Relaxed structures: PbTiCl6

Biaxial strain was applied to PbTiCl6 in the (0001) plane. Positive strain is tensile. Indices refer to the conventional cell of the ordered crystal (R3). The atoms and the rest of the lattice relaxed, so that the only stress is the imposed one.

PbTiCl6 (R3), relaxed in rev-vdW-DF2 (Quantum ESPRESSO) (doubtful):
{"group": "R3", "cell": {"a": 6.797, "c": 16.493}, "sites": [["Cl", "9b", 0.0336, 0.6285, 0.5858], ["Cl", "9b", 0.0796, 0.3625, 0.4195], ["Pb", "3a", 0, 0, 0.1501], ["Ti", "3a", 0, 0, 0.8339]]}

PbTiCl6 (R3), +1% biaxial strain in the (0001) plane, relaxed in rev-vdW-DF2 (Quantum ESPRESSO) (doubtful):
{"group": "R3", "cell": {"a": 6.865, "c": 16.396}, "sites": [["Cl", "9b", 0.0355, 0.6276, 0.5859], ["Cl", "9b", 0.0785, 0.3664, 0.4191], ["Pb", "3a", 0, 0, 0.1517], ["Ti", "3a", 0, 0, 0.8333]]}

PbTiCl6 (R3), +2% biaxial strain in the (0001) plane, relaxed in rev-vdW-DF2 (Quantum ESPRESSO) (doubtful):
{"group": "R3", "cell": {"a": 6.933, "c": 16.306}, "sites": [["Cl", "9b", 0.0375, 0.6271, 0.586], ["Cl", "9b", 0.0774, 0.3704, 0.4187], ["Pb", "3a", 0, 0, 0.1536], ["Ti", "3a", 0, 0, 0.8325]]}

PbTiCl6 (R3), +3% biaxial strain in the (0001) plane, relaxed in rev-vdW-DF2 (Quantum ESPRESSO) (doubtful):
{"group": "R3", "cell": {"a": 7.001, "c": 16.187}, "sites": [["Cl", "9b", 0.0392, 0.6262, 0.5862], ["Cl", "9b", 0.0768, 0.3743, 0.4181], ["Pb", "3a", 0, 0, 0.1552], ["Ti", "3a", 0, 0, 0.8318]]}

PbTiCl6 (R3), +3% biaxial strain in the (0001) plane, other dimensions held, relaxed in rev-vdW-DF2 (Quantum ESPRESSO) (doubtful):
{"group": "R3", "cell": {"a": 7.001, "c": 16.495}, "sites": [["Cl", "9b", 0.0398, 0.6269, 0.5848], ["Cl", "9b", 0.076, 0.3753, 0.4192], ["Pb", "3a", 0, 0, 0.156], ["Ti", "3a", 0, 0, 0.8319]]}
